Computed properties of EuSrSeTe (R3m)

The starting structure is that of EuTe (Fm-3m), with 1/2 of the Eu replaced by Sr and 1/2 of the Te replaced by Se in one ordered arrangement.

We optimised the atoms and lattice with plane-wave PBE in VASP, keeping the symmetry. We then ran SCAN (VASP) on the result. For comparison we relaxed it with the machine-learned potential MACE-MPA-0.

Computing times, on virtual CPUs of a shared server
Method | k-points | One run
PBE (VASP) | 9×9×9 | 2.9 min on 12 CPUs
SCAN (VASP) | 9×9×9 | 17 min on 12 CPUs
MACE-MPA-0 | n/a | under 1 s on 1 CPU
One run is the wall time to compute the 4-atom cell from scratch, at fixed geometry with those k-points, plus any analysis of its bands, orbitals and charges, which differs between methods.

The density of states is a broadened average over interpolated bands, and can be 20% or more from the value at the Fermi level itself. The orbitals' densities at the program's own Fermi level add up to more than the PBE density of states. Two such values in three are over 10% too low, and some by half. PBE: Without U the 4f levels lie too near the Fermi level. SCAN: Without U the 4f levels lie too near the Fermi level. The Fermi velocity is from interpolated bands, which at times puts it 10 to 20% too low. The spins were started parallel, and another order may lie lower.

Trigonal, R3m (No. 160, hexagonal axes), with a = 4.527 Å, c = 22.331 Å
Se 3a (0, 0, 0.7523)
Sr 3a (0, 0, 0.0052)
Te 3a (0, 0, 0.2478)
Eu 3a (0, 0, 0.4947)

At 0 K, MACE-MPA-0 finds no imaginary vibration in a supercell of 32 atoms.

Property | PBE | MACE-MPA-0 | SCAN
Formation energy (eV/atom) | −1.863 | −1.888 | n/a
Spin moment per atom (μB) | 1.75 | n/a | 1.75
Volume per atom (Å³) | 33.03 | 33.14 | n/a
Bulk modulus (GPa) | n/a | 39 | n/a
Density of states at E_F (states/eV per atom) | 0.46 | n/a | 0.27
Mean Fermi velocity (10⁵ m/s) | 1.3 | n/a | 1.4

It has no band gap in PBE, and the states at the Fermi level are mainly Eu f.